Sr4Al5Ga (Amm2)

Sr4Al5Ga was built from Sr2Ga3 (Cmcm) by replacing 83.3% of the Ga by Al in an ordered pattern.

Method
The DFT code relaxed the cell in r2SCAN, with the DFT code's soft PAW datasets, plane waves to 500 eV, Gaussian smearing of 0.1 eV. A copy was also relaxed with the hybrid HSE06, PBEsol and the machine-learned potential PET-OMAD-S.

Computing times, on virtual CPUs of a shared AMD EPYC server
Method | k-points | One run
r2SCAN | 7×6×6 | 1.9 min on 1 CPU
PBEsol | 7×6×6 | 69 s on 1 CPU
HSE06 | 7×6×6 | 75 s on 8 CPUs
PET-OMAD-S | n/a | under 1 s on 1 CPU
One run is the wall time to compute the 10-atom cell from scratch, at fixed geometry with those k-points, plus any analysis of its bands, orbitals and charges, which differs between methods.

HSE06 tends to make a metal's bands too wide and its moments too large, so a GGA is often nearer to measurement. The density of states is a broadened average over interpolated bands, and can be 20% or more from the value at the Fermi level itself.

Structure
The crystal is orthorhombic (Amm2). Its primitive cell in extended XYZ format, in Å:
10
Lattice="0 0 -4.4537 -4.8775 0 0 -2.4388 13.8215 0" pbc="T T T"
Al -4.878 10.661 -3.34
Al -2.439 3.195 -1.113
Al -2.439 0.6 -1.113
Al -2.439 4.558 -3.34
Al -4.877 9.263 -1.113
Ga -4.878 13.188 -3.34
Sr -4.878 1.886 -3.34
Sr -2.439 11.926 -1.113
Sr -2.439 8.248 -3.34
Sr -4.877 5.581 -1.113

Properties
Property | r2SCAN | HSE06 | PBEsol | PET-OMAD-S
Formation energy (eV/atom) | −0.306 | −0.266 | −0.230 | −0.246
Volume per atom (Å³) | 30.02 | 30.09 | 28.98 | 28.54
Bulk modulus (GPa) | 37 | n/a | 37 | 32
Density of states within 0.4 eV of E_F (states/eV per atom) | 0.58 | 0.51 | 0.70 | n/a
Shear modulus (GPa) | 26 | n/a | 23 | 22
Debye temperature from elasticity (K) | 308 | n/a | 289 | 280

It has no band gap in r2SCAN. It has none in HSE06 either.

Stability
At 0 K, PBEsol finds no imaginary vibration at the zone centre.